K2TaVS6 (P4/mmm)

This crystal was modelled from K2TaNbO6 (P4/mmm; itself made from KTaO3 by substitution) by replacing O by S, then replacing Nb by V.

The geometry is from LDA (VASP, 500 eV cutoff) under symmetry constraints. Values from the machine-learned potential SevenNet-0 follow a separate relaxation.

Computing times, on virtual CPUs of a shared server
Method | k-points | One run
LDA (VASP) | 6×6×3 | 2.7 min on 1 CPU
SevenNet-0 | n/a | under 1 s on 1 CPU
One run is the wall time to compute the 10-atom cell from scratch, at fixed geometry with those k-points, plus any analysis of its bands, orbitals and charges, which differs between methods.

A machine-learned potential finds that this structure, once disturbed, distorts and gains at least 117 meV per atom. The density of states is a broadened average over interpolated bands, and can be 20% or more from the value at the Fermi level itself. In a related crystal, the density of states at E_F still moved on a denser k-mesh. The formation energy's elemental references include the S8 molecule.

data_K2TaVS6
_symmetry_space_group_name_H-M 'P4/mmm'
_symmetry_Int_Tables_number 123
_cell_length_a 4.697
_cell_length_b 4.697
_cell_length_c 9.312
_cell_angle_alpha 90
_cell_angle_beta 90
_cell_angle_gamma 90
loop_
_atom_site_label
_atom_site_fract_x
_atom_site_fract_y
_atom_site_fract_z
S1 0 0.5 0
S2 0 0 0.2559
S3 0 0.5 0.5
K1 0.5 0.5 0.2557
V1 0 0 0.5
Ta1 0 0 0

Property | LDA | SevenNet-0
Formation energy (eV/atom) | −1.000 | −0.805
Volume per atom (Å³) | 20.54 | 21.76
Bulk modulus (GPa) | n/a | 67
Density of states at E_F (states/eV per atom) | 0.59 | n/a

It has no band gap in LDA, and the states at the Fermi level are mainly S p and V d.

At 0 K, SevenNet-0 finds it unstable, with imaginary vibration at the zone centre (down to 281i cm⁻¹).